Relaxed structures: Mo2Ru3

Hydrostatic pressure was applied to Mo2Ru3. The atoms and the lattice relaxed at each pressure.

Mo2Ru3 (P3m1), at 4 GPa, relaxed in r2SCAN (VASP):
{"group": "P3m1", "cell": {"a": 2.733, "c": 21.997}, "sites": [["Mo", "1b", "1/3", "2/3", 0.05], ["Mo", "1b", "1/3", "2/3", 0.2515], ["Mo", "1b", "1/3", "2/3", 0.6434], ["Mo", "1c", "2/3", "1/3", 0.7552], ["Ru", "1b", "1/3", "2/3", 0.4478], ["Ru", "1b", "1/3", "2/3", 0.8529], ["Ru", "1c", "2/3", "1/3", 0.1512], ["Ru", "1c", "2/3", "1/3", 0.3516], ["Ru", "1c", "2/3", "1/3", 0.5447], ["Ru", "1c", "2/3", "1/3", 0.9516]]}

Mo2Ru3 (P3m1), at 4 GPa, relaxed in PBEsol (VASP):
{"group": "P3m1", "cell": {"a": 2.716, "c": 21.863}, "sites": [["Mo", "1b", "1/3", "2/3", 0.0501], ["Mo", "1b", "1/3", "2/3", 0.2515], ["Mo", "1b", "1/3", "2/3", 0.6436], ["Mo", "1c", "2/3", "1/3", 0.755], ["Ru", "1b", "1/3", "2/3", 0.448], ["Ru", "1b", "1/3", "2/3", 0.853], ["Ru", "1c", "2/3", "1/3", 0.1511], ["Ru", "1c", "2/3", "1/3", 0.3516], ["Ru", "1c", "2/3", "1/3", 0.5449], ["Ru", "1c", "2/3", "1/3", 0.9513]]}

Mo2Ru3 (P3m1), at 8 GPa, relaxed in r2SCAN (VASP):
{"group": "P3m1", "cell": {"a": 2.722, "c": 21.912}, "sites": [["Mo", "1b", "1/3", "2/3", 0.0501], ["Mo", "1b", "1/3", "2/3", 0.2515], ["Mo", "1b", "1/3", "2/3", 0.6435], ["Mo", "1c", "2/3", "1/3", 0.7551], ["Ru", "1b", "1/3", "2/3", 0.4479], ["Ru", "1b", "1/3", "2/3", 0.8529], ["Ru", "1c", "2/3", "1/3", 0.1511], ["Ru", "1c", "2/3", "1/3", 0.3516], ["Ru", "1c", "2/3", "1/3", 0.5448], ["Ru", "1c", "2/3", "1/3", 0.9515]]}

Mo2Ru3 (P3m1), at 8 GPa, relaxed in PBEsol (VASP):
{"group": "P3m1", "cell": {"a": 2.705, "c": 21.782}, "sites": [["Mo", "1b", "1/3", "2/3", 0.0501], ["Mo", "1b", "1/3", "2/3", 0.2515], ["Mo", "1b", "1/3", "2/3", 0.6438], ["Mo", "1c", "2/3", "1/3", 0.7548], ["Ru", "1b", "1/3", "2/3", 0.4481], ["Ru", "1b", "1/3", "2/3", 0.853], ["Ru", "1c", "2/3", "1/3", 0.151], ["Ru", "1c", "2/3", "1/3", 0.3516], ["Ru", "1c", "2/3", "1/3", 0.545], ["Ru", "1c", "2/3", "1/3", 0.9512]]}

Mo2Ru3 (P3m1), at 12 GPa, relaxed in r2SCAN (VASP):
{"group": "P3m1", "cell": {"a": 2.711, "c": 21.832}, "sites": [["Mo", "1b", "1/3", "2/3", 0.0501], ["Mo", "1b", "1/3", "2/3", 0.2515], ["Mo", "1b", "1/3", "2/3", 0.6436], ["Mo", "1c", "2/3", "1/3", 0.755], ["Ru", "1b", "1/3", "2/3", 0.4479], ["Ru", "1b", "1/3", "2/3", 0.8529], ["Ru", "1c", "2/3", "1/3", 0.1511], ["Ru", "1c", "2/3", "1/3", 0.3516], ["Ru", "1c", "2/3", "1/3", 0.5449], ["Ru", "1c", "2/3", "1/3", 0.9514]]}
